Relaxed structures: In6AlAs7

A uniaxial stress strained In6AlAs7 along [100]. Positive strain is tensile. Indices refer to the conventional cell of the ordered crystal (Cm). On the cubic axes of the simpler crystal in which Al and In aren't told apart, [100] is of the type <611>. The atoms and the rest of the lattice relaxed, so that the only stress is the imposed one.

In6AlAs7 (Cm), relaxed in PBEsol:
{"group": "Cm", "cell": {"a": 18.565, "b": 4.262, "c": 10.436, "beta": 111.97}, "sites": [["Al", "2a", 0.4284, 0, 0.0356], ["As", "2a", 0.0729, 0.5, 0.718], ["As", "2a", 0.1436, 0, 0.4325], ["As", "2a", 0.211, 0.5, 0.1405], ["As", "2a", 0.2938, 0, 0.8647], ["As", "2a", 0.3596, 0.5, 0.5678], ["As", "2a", 0.428, 0, 0.2718], ["As", "2a", 0.4916, 0.5, 0.0046], ["In", "2a", 0.0008, 0, 0.7576], ["In", "2a", 0.0693, 0.5, 0.4635], ["In", "2a", 0.1383, 0, 0.1775], ["In", "2a", 0.218, 0.5, 0.8939], ["In", "2a", 0.2884, 0, 0.6086], ["In", "2a", 0.3564, 0.5, 0.3137]]}

In6AlAs7 (Cm), -1.6% uniaxial strain along [100], relaxed in r2SCAN:
{"group": "Cm", "cell": {"a": 18.321, "b": 4.299, "c": 10.47, "beta": 111.3}, "sites": [["Al", "2a", 0.4283, 0, 0.0357], ["As", "2a", 0.0728, 0.5, 0.7179], ["As", "2a", 0.1434, 0, 0.4324], ["As", "2a", 0.2107, 0.5, 0.1403], ["As", "2a", 0.2941, 0, 0.8647], ["As", "2a", 0.3596, 0.5, 0.5674], ["As", "2a", 0.4279, 0, 0.271], ["As", "2a", 0.4911, 0.5, 0.0045], ["In", "2a", 0.0009, 0, 0.7579], ["In", "2a", 0.0694, 0.5, 0.4637], ["In", "2a", 0.1383, 0, 0.1778], ["In", "2a", 0.2182, 0.5, 0.8942], ["In", "2a", 0.2887, 0, 0.6087], ["In", "2a", 0.3565, 0.5, 0.3137]]}

In6AlAs7 (Cm), -1.6% uniaxial strain along [100], relaxed in PBEsol:
{"group": "Cm", "cell": {"a": 18.27, "b": 4.29, "c": 10.441, "beta": 111.32}, "sites": [["Al", "2a", 0.4286, 0, 0.0357], ["As", "2a", 0.0727, 0.5, 0.7177], ["As", "2a", 0.1434, 0, 0.4324], ["As", "2a", 0.2108, 0.5, 0.1402], ["As", "2a", 0.2938, 0, 0.8644], ["As", "2a", 0.3596, 0.5, 0.5675], ["As", "2a", 0.428, 0, 0.2715], ["As", "2a", 0.4914, 0.5, 0.0044], ["In", "2a", 0.001, 0, 0.7579], ["In", "2a", 0.0695, 0.5, 0.4638], ["In", "2a", 0.1385, 0, 0.1779], ["In", "2a", 0.2182, 0.5, 0.8941], ["In", "2a", 0.2887, 0, 0.6088], ["In", "2a", 0.3566, 0.5, 0.3138]]}

In6AlAs7 (Cm), -0.8% uniaxial strain along [100], relaxed in r2SCAN:
{"group": "Cm", "cell": {"a": 18.47, "b": 4.287, "c": 10.467, "beta": 111.65}, "sites": [["Al", "2a", 0.4283, 0, 0.0357], ["As", "2a", 0.0728, 0.5, 0.718], ["As", "2a", 0.1435, 0, 0.4325], ["As", "2a", 0.2108, 0.5, 0.1404], ["As", "2a", 0.2941, 0, 0.8649], ["As", "2a", 0.3596, 0.5, 0.5676], ["As", "2a", 0.428, 0, 0.2712], ["As", "2a", 0.4912, 0.5, 0.0046], ["In", "2a", 0.0008, 0, 0.7577], ["In", "2a", 0.0694, 0.5, 0.4636], ["In", "2a", 0.1383, 0, 0.1776], ["In", "2a", 0.2181, 0.5, 0.8941], ["In", "2a", 0.2886, 0, 0.6086], ["In", "2a", 0.3565, 0.5, 0.3136]]}

In6AlAs7 (Cm), -0.8% uniaxial strain along [100], relaxed in PBEsol:
{"group": "Cm", "cell": {"a": 18.418, "b": 4.275, "c": 10.44, "beta": 111.65}, "sites": [["Al", "2a", 0.4285, 0, 0.0356], ["As", "2a", 0.0728, 0.5, 0.7179], ["As", "2a", 0.1436, 0, 0.4324], ["As", "2a", 0.2109, 0.5, 0.1403], ["As", "2a", 0.2939, 0, 0.8645], ["As", "2a", 0.3597, 0.5, 0.5676], ["As", "2a", 0.428, 0, 0.2716], ["As", "2a", 0.4915, 0.5, 0.0045], ["In", "2a", 0.0009, 0, 0.7578], ["In", "2a", 0.0694, 0.5, 0.4637], ["In", "2a", 0.1384, 0, 0.1777], ["In", "2a", 0.2181, 0.5, 0.894], ["In", "2a", 0.2886, 0, 0.6087], ["In", "2a", 0.3565, 0.5, 0.3137]]}

In6AlAs7 (Cm), +0.8% uniaxial strain along [100], relaxed in r2SCAN:
{"group": "Cm", "cell": {"a": 18.768, "b": 4.263, "c": 10.462, "beta": 112.3}, "sites": [["Al", "2a", 0.4282, 0, 0.0355], ["As", "2a", 0.0729, 0.5, 0.7182], ["As", "2a", 0.1436, 0, 0.4327], ["As", "2a", 0.211, 0.5, 0.1406], ["As", "2a", 0.2941, 0, 0.8653], ["As", "2a", 0.3595, 0.5, 0.5678], ["As", "2a", 0.428, 0, 0.2714], ["As", "2a", 0.4915, 0.5, 0.0047], ["In", "2a", 0.0007, 0, 0.7573], ["In", "2a", 0.0694, 0.5, 0.4633], ["In", "2a", 0.1383, 0, 0.1773], ["In", "2a", 0.218, 0.5, 0.8939], ["In", "2a", 0.2884, 0, 0.6084], ["In", "2a", 0.3564, 0.5, 0.3135]]}

In6AlAs7 (Cm), +0.8% uniaxial strain along [100], relaxed in PBEsol:
14
Lattice="-0.0002 -4.2491 -0.0002 -9.3576 2.1245 0.01 3.9482 0.0012 -9.6577" pbc="T T T"
As 3.775 0.001 -9.613
Al 2.466 -2.123 -9.314
As -2.014 0.001 -8.294
In -3.521 -2.123 -7.938
As 1.527 -2.124 -7.03
In 0.021 0.001 -6.626
As -4.429 -2.124 -5.472
In -5.942 0.001 -5.175
As -0.922 0 -4.17
In -2.416 -2.124 -3.777
As -6.88 0 -2.714
In -8.386 -2.124 -2.334
As -3.326 -2.125 -1.3
In -4.861 0 -1.021

In6AlAs7 (Cm), +1.6% uniaxial strain along [100], relaxed in r2SCAN:
{"group": "Cm", "cell": {"a": 18.917, "b": 4.251, "c": 10.46, "beta": 112.62}, "sites": [["Al", "2a", 0.4281, 0, 0.0355], ["As", "2a", 0.0729, 0.5, 0.7183], ["As", "2a", 0.1437, 0, 0.4328], ["As", "2a", 0.2112, 0.5, 0.1407], ["As", "2a", 0.294, 0, 0.8654], ["As", "2a", 0.3595, 0.5, 0.568], ["As", "2a", 0.428, 0, 0.2716], ["As", "2a", 0.4916, 0.5, 0.0048], ["In", "2a", 0.0007, 0, 0.7571], ["In", "2a", 0.0694, 0.5, 0.4632], ["In", "2a", 0.1383, 0, 0.1771], ["In", "2a", 0.2179, 0.5, 0.8937], ["In", "2a", 0.2883, 0, 0.6083], ["In", "2a", 0.3563, 0.5, 0.3134]]}

In6AlAs7 (Cm), +1.6% uniaxial strain along [100], relaxed in PBEsol:
14
Lattice="-0.0002 -4.2372 -0.0002 -9.4319 2.1186 0.0203 3.99 0.0013 -9.6375" pbc="T T T"
As 3.818 0.001 -9.592
Al 2.495 -2.117 -9.294
As -2.019 0.001 -8.269
In -3.539 -2.117 -7.916
As 1.547 -2.118 -7.013
In 0.027 0.001 -6.61
As -4.457 -2.118 -5.452
In -5.983 0.001 -5.156
As -0.926 0 -4.157
In -2.433 -2.118 -3.766
As -6.931 0 -2.698
In -8.451 -2.118 -2.32
As -3.351 -2.119 -1.291
In -4.9 0 -1.014

In6AlAs7 (Cm), +1.6% uniaxial strain along [100], other dimensions held, relaxed in r2SCAN:
{"group": "Cm", "cell": {"a": 18.917, "b": 4.274, "c": 10.489, "beta": 112.3}, "sites": [["Al", "2a", 0.4281, 0, 0.0354], ["As", "2a", 0.073, 0.5, 0.7183], ["As", "2a", 0.1437, 0, 0.4328], ["As", "2a", 0.2112, 0.5, 0.1409], ["As", "2a", 0.294, 0, 0.8655], ["As", "2a", 0.3595, 0.5, 0.5681], ["As", "2a", 0.4281, 0, 0.2718], ["As", "2a", 0.4916, 0.5, 0.0048], ["In", "2a", 0.0006, 0, 0.7569], ["In", "2a", 0.0694, 0.5, 0.4631], ["In", "2a", 0.1383, 0, 0.177], ["In", "2a", 0.2179, 0.5, 0.8938], ["In", "2a", 0.2883, 0, 0.6083], ["In", "2a", 0.3563, 0.5, 0.3134]]}

In6AlAs7 (Cm), +1.6% uniaxial strain along [100], other dimensions held, relaxed in PBEsol:
14
Lattice="-0.0003 -4.2612 -0.0001 -9.4319 2.1305 0.0006 3.9698 0.0015 -9.6786" pbc="T T T"
As 3.798 0.001 -9.633
Al 2.474 -2.129 -9.336
As -2.036 0.001 -8.314
In -3.556 -2.129 -7.965
As 1.533 -2.129 -7.044
In 0.014 0.001 -6.644
As -4.468 -2.13 -5.49
In -5.992 0.001 -5.196
As -0.935 0.001 -4.179
In -2.441 -2.13 -3.791
As -6.937 0 -2.727
In -8.456 -2.13 -2.353
As -3.355 -2.131 -1.305
In -4.902 0 -1.029
